Relaxed structures: Fe5Si

In Fe5Si, the spins of the Fe atoms were started parallel, alternating in sign from one plane of Fe to the next, or absent. The atoms, the lattice and the sizes of the moments relaxed in each state.

Fe5Si (C2/m), spins ferromagnetic, relaxed in PBEsol (GPAW):
{"group": "C2/m", "cell": {"a": 8.757, "b": 2.862, "c": 5.5, "beta": 108.31}, "sites": [["Fe", "2a", 0, 0, 0], ["Fe", "4i", 0.1677, 0.5, 0.8337], ["Fe", "4i", 0.168, 0.5, 0.335], ["Si", "2c", 0, 0, 0.5]]}

Fe5Si (C2/m), spins ferromagnetic, relaxed in OFR2 (VASP):
{"group": "C2/m", "cell": {"a": 8.738, "b": 2.851, "c": 5.528, "beta": 108.42}, "sites": [["Fe", "2a", 0, 0, 0], ["Fe", "4i", 0.1689, 0.5, 0.8351], ["Fe", "4i", 0.1689, 0.5, 0.3347], ["Si", "2c", 0, 0, 0.5]]}

Fe5Si (C2/m), spins ferromagnetic, relaxed in LDA (SIESTA):
{"group": "C2/m", "cell": {"a": 8.686, "b": 2.814, "c": 5.362, "beta": 108.02}, "sites": [["Fe", "2a", 0, 0, 0], ["Fe", "4i", 0.167, 0.5, 0.8333], ["Fe", "4i", 0.1672, 0.5, 0.335], ["Si", "2c", 0, 0, 0.5]]}

Fe5Si (C2/m), no spin, relaxed in r2SCAN (VASP):
{"group": "C2/m", "cell": {"a": 7.999, "b": 2.482, "c": 6.736, "beta": 114.29}, "sites": [["Fe", "2a", 0, 0, 0], ["Fe", "4i", 0.1639, 0.5, 0.3288], ["Fe", "4i", 0.1704, 0.5, 0.8395], ["Si", "2c", 0, 0, 0.5]]}

Fe5Si (C2/m), no spin, relaxed in PBEsol (GPAW):
{"group": "C2/m", "cell": {"a": 8.015, "b": 2.486, "c": 6.775, "beta": 114.44}, "sites": [["Fe", "2a", 0, 0, 0], ["Fe", "4i", 0.1647, 0.5, 0.3286], ["Fe", "4i", 0.1702, 0.5, 0.8397], ["Si", "2c", 0, 0, 0.5]]}

Fe5Si (C2/m), no spin, relaxed in OFR2 (VASP):
{"group": "C2/m", "cell": {"a": 7.976, "b": 2.474, "c": 6.734, "beta": 114.39}, "sites": [["Fe", "2a", 0, 0, 0], ["Fe", "4i", 0.1644, 0.5, 0.3284], ["Fe", "4i", 0.1703, 0.5, 0.8398], ["Si", "2c", 0, 0, 0.5]]}

Fe5Si (C2/m), no spin, relaxed in LDA (SIESTA):
{"group": "C2/m", "cell": {"a": 7.929, "b": 2.457, "c": 6.702, "beta": 114.5}, "sites": [["Fe", "2a", 0, 0, 0], ["Fe", "4i", 0.1648, 0.5, 0.3281], ["Fe", "4i", 0.1698, 0.5, 0.8396], ["Si", "2c", 0, 0, 0.5]]}
